Relaxed structures: VHf2NbO8

In VHf2NbO8, a fraction x of the Hf atoms was replaced by Zr. Every composition used one cell of 12 atoms with 2 of these sites, and the atoms and the lattice relaxed.

VHfZrNbO8 (I-4), spin-polarized, unstable to distortion according to a learned potential, relaxed in PBEsol:
{"group": "I-4", "cell": {"a": 4.975, "c": 10.32}, "sites": [["Hf", "2b", 0, 0, 0.5], ["Nb", "2c", 0, 0.5, 0.25], ["O", "8g", 0.1986, 0.2344, 0.3417], ["O", "8g", 0.2078, 0.7448, 0.9061], ["V", "2a", 0, 0, 0], ["Zr", "2d", 0, 0.5, 0.75]]}

VZr2NbO8 (I-4), spin-polarized, unstable to distortion according to a learned potential, relaxed in PBEsol:
{"group": "I-4", "cell": {"a": 4.98, "c": 10.345}, "sites": [["Nb", "2c", 0, 0.5, 0.25], ["O", "8g", 0.2005, 0.237, 0.3414], ["O", "8g", 0.2068, 0.7444, 0.9058], ["V", "2a", 0, 0, 0], ["Zr", "2b", 0, 0, 0.5], ["Zr", "2d", 0, 0.5, 0.75]]}
